Relaxed structures: HfZrV2Se8

Hydrostatic pressure was applied to HfZrV2Se8. The atoms and the lattice relaxed at each pressure.

HfZrV2Se8 (P2/m), at 1 GPa, spin-polarized, relaxed in rev-vdW-DF2 (VASP):
{"group": "P2/m", "cell": {"a": 6.18, "b": 3.573, "c": 11.821, "beta": 90.02}, "sites": [["Hf", "1h", 0.5, 0.5, 0.5], ["Se", "2m", 0.3335, 0, 0.1237], ["Se", "2m", 0.3356, 0, 0.6406], ["Se", "2n", 0.1665, 0.5, 0.8762], ["Se", "2n", 0.1691, 0.5, 0.3585], ["V", "1a", 0, 0, 0], ["V", "1e", 0.5, 0.5, 0], ["Zr", "1c", 0, 0, 0.5]]}

HfZrV2Se8 (P2/m), at 2 GPa, spin-polarized, relaxed in rev-vdW-DF2 (VASP):
{"group": "P2/m", "cell": {"a": 6.144, "b": 3.553, "c": 11.693, "beta": 90.02}, "sites": [["Hf", "1h", 0.5, 0.5, 0.5], ["Se", "2m", 0.3334, 0, 0.1253], ["Se", "2m", 0.3355, 0, 0.6426], ["Se", "2n", 0.1665, 0.5, 0.8746], ["Se", "2n", 0.1692, 0.5, 0.3565], ["V", "1a", 0, 0, 0], ["V", "1e", 0.5, 0.5, 0], ["Zr", "1c", 0, 0, 0.5]]}

HfZrV2Se8 (P2/m), at 3 GPa, spin-polarized, relaxed in rev-vdW-DF2 (VASP):
{"group": "P2/m", "cell": {"a": 6.111, "b": 3.534, "c": 11.594, "beta": 90.02}, "sites": [["Hf", "1h", 0.5, 0.5, 0.5], ["Se", "2m", 0.3335, 0, 0.1266], ["Se", "2m", 0.3355, 0, 0.6443], ["Se", "2n", 0.1665, 0.5, 0.8733], ["Se", "2n", 0.1691, 0.5, 0.3548], ["V", "1a", 0, 0, 0], ["V", "1e", 0.5, 0.5, 0], ["Zr", "1c", 0, 0, 0.5]]}

HfZrV2Se8 (P2/m), at 4 GPa, spin-polarized, relaxed in rev-vdW-DF2 (VASP):
{"group": "P2/m", "cell": {"a": 6.078, "b": 3.515, "c": 11.515, "beta": 90.01}, "sites": [["Hf", "1h", 0.5, 0.5, 0.5], ["Se", "2m", 0.3334, 0, 0.1277], ["Se", "2m", 0.3354, 0, 0.6457], ["Se", "2n", 0.1665, 0.5, 0.8722], ["Se", "2n", 0.1691, 0.5, 0.3534], ["V", "1a", 0, 0, 0], ["V", "1e", 0.5, 0.5, 0], ["Zr", "1c", 0, 0, 0.5]]}
